SrHg4Ge3 (P4/mmm)

This crystal was derived from SrZn4Ge3 (P4/mmm) by replacing Zn by Hg.

Method
r2SCAN: meta-GGA DFT (our DFT code), gave the structure
HSE06: hybrid DFT (our DFT code), relaxed for itself
PBEsol: plane-wave DFT (our DFT code), relaxed for itself

Computing times, on virtual CPUs of a shared AMD EPYC server
Method | k-points | One run
r2SCAN (our DFT code) | 9×9×5 | 68 s on 1 CPU
PBEsol (our DFT code) | 9×9×5 | 50 s on 1 CPU
MS-PBEl (VASP) | 9×9×5 | not given
r2SCAN+D3(BJ) (our DFT code) | 9×9×5 | 42 s on 1 CPU
HSE06 (our DFT code) | 7×7×4 | 45 s on 8 CPUs
HSE12s+SOC (our DFT code) | 7×7×4 | 2.2 min on 16 CPUs
One run is the wall time to compute the 8-atom cell from scratch, at fixed geometry with those k-points, plus any analysis of its bands, orbitals and charges, which differs between methods.

HSE06 tends to make a metal's bands too wide and its moments too large, so a GGA is often nearer to measurement. The density of states is a broadened average over interpolated bands, and can be 20% or more from the value at the Fermi level itself.

Structure
data_SrHg4Ge3
_symmetry_space_group_name_H-M 'P4/mmm'
_symmetry_Int_Tables_number 123
_cell_length_a 4.917
_cell_length_b 4.917
_cell_length_c 8.092
_cell_angle_alpha 90
_cell_angle_beta 90
_cell_angle_gamma 90
loop_
_atom_site_label
_atom_site_fract_x
_atom_site_fract_y
_atom_site_fract_z
Hg1 0 0.5 0.3133
Ge1 0 0 0.5
Ge2 0.5 0.5 0.1501
Sr1 0 0 0

Stability
At 0 K, PBEsol finds no imaginary vibration at the zone centre, though the machine-learned potential MACE-MPA-0 finds a vibration that is very soft or unstable.

Properties
Formation energy (eV/atom): r2SCAN gives −0.088, HSE06 gives −0.093, PBEsol gives −0.158
Volume per atom (Å³): r2SCAN gives 24.46, HSE06 gives 24.59, PBEsol gives 23.72
Bulk modulus (GPa): r2SCAN gives 52, HSE06 gives 49, PBEsol gives 56
Density of states at E_F (states/eV per atom): r2SCAN gives 0.25, HSE06 gives 0.22, PBEsol gives 0.28
Shear modulus (GPa): r2SCAN gives 9, HSE06 gives 15, PBEsol gives 9
Highest phonon at Γ (cm⁻¹): HSE06 gives 221, PBEsol gives 223

It has no band gap in r2SCAN. It has none in HSE06 or HSE12s+SOC either.